Fe2NiPdTe8 (C2/m)

This crystal was built from FePdTe4 (P2/m) by replacing 50% of the Pd by Pt in an ordered pattern, then replacing Pt by Ni.

Method
We optimised the atoms and lattice with plane-wave PBEsol in GPAW, keeping the symmetry. We then ran r2SCAN (VASP) on the result. For comparison we relaxed it with the machine-learned potential MACE-MPA-0.

Computing times, on virtual CPUs of a shared Intel Xeon server
Method | k-points | One run
PBEsol (GPAW) | 5×5×5 | 8.5 min on 8 CPUs
r2SCAN (VASP) | 5×5×5 | not given
MACE-MPA-0 | n/a | under 1 s on 1 CPU
PBEsol+DMFT (w2dynamics) | 6×6×6 | not given
One run is the wall time to compute the 12-atom cell from scratch, at fixed geometry with those k-points, plus any analysis of its bands, orbitals and charges, which differs between methods. DMFT's k-points and times are for primitive cells, which can have fewer atoms, and one run covers its bands and all the iterations of its loop.

The density of states is a broadened average over interpolated bands, and can be 20% or more from the value at the Fermi level itself. Bulk Fe2NiPdTe8 was computed with parallel spins. At its relaxed geometry under PBEsol, one antiparallel start ends within 15 meV per magnetic atom, so the true order is left open.

Structure
data_Fe2NiPdTe8
_symmetry_space_group_name_H-M 'C2/m'
_symmetry_Int_Tables_number 12
_cell_length_a 10.663
_cell_length_b 7.593
_cell_length_c 8.45
_cell_angle_alpha 90
_cell_angle_beta 128.34
_cell_angle_gamma 90
loop_
_atom_site_label
_atom_site_fract_x
_atom_site_fract_y
_atom_site_fract_z
Fe1 0.25 0.25 0
Ni1 0 0 0.5
Pd1 0 0.5 0.5
Te1 0.2882 0.2604 0.3248
Te2 0.0476 0 0.847
Te3 0.4503 0 0.1464

Properties
Property | Method and value
Formation energy (eV/atom) | PBEsol gives −0.222, MACE-MPA-0 gives −0.206
Spin moment per atom (μB) | PBEsol gives 0.10, r2SCAN gives 0.19
Volume per atom (Å³) | PBEsol gives 22.36, MACE-MPA-0 gives 24.75
Bulk modulus (GPa) | MACE-MPA-0 gives 37
Density of states within 0.4 eV of E_F (states/eV per atom) | PBEsol gives 0.72, r2SCAN gives 0.51

It has no band gap in PBEsol, and the states at the Fermi level are mainly Fe d and Te p. Dynamical mean-field theory (PBEsol+DMFT in w2dynamics; U = 6.6 eV and J = 0.82 eV on Fe d; U = 8.5 eV and J = 0.93 eV on Ni d; U = 5.1 eV and J = 0.7 eV on Pd d; a static U of 2 eV on Te p) describes the paramagnet at 600 K. Such results depend on U and J, and some true Mott insulators stay metals. The paramagnet is a Fermi liquid. It has a mass enhancement of 1.5 and no large unscreened d moment.

Stability
At 0 K, MACE-MPA-0 finds no imaginary vibration in a supercell of 48 atoms.